Relaxed structures: Hf2MnCo3

In Hf2MnCo3, one Hf atom in 12 was replaced by Zr or Nb. All runs used one cell of 36 atoms, in which the atoms and the lattice relaxed.

Zr substituting for Hf in Hf2MnCo3 (P63/mmc), 1 in 12, spin-polarized, not the ground state, relaxed in r2SCAN:
{"group": "P31m", "cell": {"a": 8.642, "c": 7.838}, "sites": [["Co", "3c", 0, 0.4959, 0.7503], ["Co", "3c", 0, 0.8364, 0.2511], ["Co", "6d", 0.164, 0.3348, 0.7494], ["Co", "6d", 0.17, 0.6664, 0.2501], ["Hf", "1a", 0, 0, 0.5552], ["Hf", "2b", "1/3", "2/3", 0.5572], ["Hf", "2b", "1/3", "2/3", 0.943], ["Hf", "3c", 0, 0.3333, 0.4429], ["Hf", "3c", 0, 0.3334, 0.0576], ["Mn", "3c", 0, 0.6657, 0], ["Mn", "3c", 0, 0.6663, 0.5004], ["Zr", "1a", 0, 0, 0.9403]]}

Zr substituting for Hf in Hf2MnCo3 (P63/mmc), 1 in 12, spin-polarized, not the ground state, relaxed in PBEsol:
{"group": "P31m", "cell": {"a": 8.376, "c": 7.758}, "sites": [["Co", "3c", 0, 0.4986, 0.7503], ["Co", "3c", 0, 0.8344, 0.2511], ["Co", "6d", 0.166, 0.3344, 0.7494], ["Co", "6d", 0.1679, 0.6665, 0.2499], ["Hf", "1a", 0, 0, 0.5623], ["Hf", "2b", "1/3", "2/3", 0.5619], ["Hf", "2b", "1/3", "2/3", 0.9376], ["Hf", "3c", 0, 0.3331, 0.0624], ["Hf", "3c", 0, 0.3331, 0.4377], ["Mn", "3c", 0, 0.6656, 0.0003], ["Mn", "3c", 0, 0.6662, 0.5003], ["Zr", "1a", 0, 0, 0.9365]]}

Nb substituting for Hf in Hf2MnCo3 (P63/mmc), 1 in 12, spin-polarized, not the ground state, relaxed in r2SCAN:
{"group": "P31m", "cell": {"a": 8.619, "c": 7.83}, "sites": [["Co", "3c", 0, 0.4962, 0.7503], ["Co", "3c", 0, 0.8371, 0.2493], ["Co", "6d", 0.1625, 0.3321, 0.7501], ["Co", "6d", 0.1699, 0.6668, 0.2491], ["Hf", "1a", 0, 0, 0.5686], ["Hf", "2b", "1/3", "2/3", 0.5565], ["Hf", "2b", "1/3", "2/3", 0.9422], ["Hf", "3c", 0, 0.3312, 0.0551], ["Hf", "3c", 0, 0.3319, 0.441], ["Mn", "3c", 0, 0.6664, 0.5001], ["Mn", "3c", 0, 0.6681, 0.999], ["Nb", "1a", 0, 0, 0.9546]]}

Nb substituting for Hf in Hf2MnCo3 (P63/mmc), 1 in 12, spin-polarized, not the ground state, relaxed in PBEsol:
{"group": "P31m", "cell": {"a": 8.354, "c": 7.75}, "sites": [["Co", "3c", 0, 0.4987, 0.2491], ["Co", "3c", 0, 0.8356, 0.75], ["Co", "6d", 0.1649, 0.3321, 0.2501], ["Co", "6d", 0.1679, 0.6669, 0.7508], ["Hf", "1a", 0, 0, 0.4301], ["Hf", "2b", "1/3", "2/3", 0.0635], ["Hf", "2b", "1/3", "2/3", 0.4384], ["Hf", "3c", 0, 0.332, 0.9386], ["Hf", "3c", 0, 0.3321, 0.5628], ["Mn", "3c", 0, 0.6663, 0.5001], ["Mn", "3c", 0, 0.6715, 0.9999], ["Nb", "1a", 0, 0, 0.0594]]}
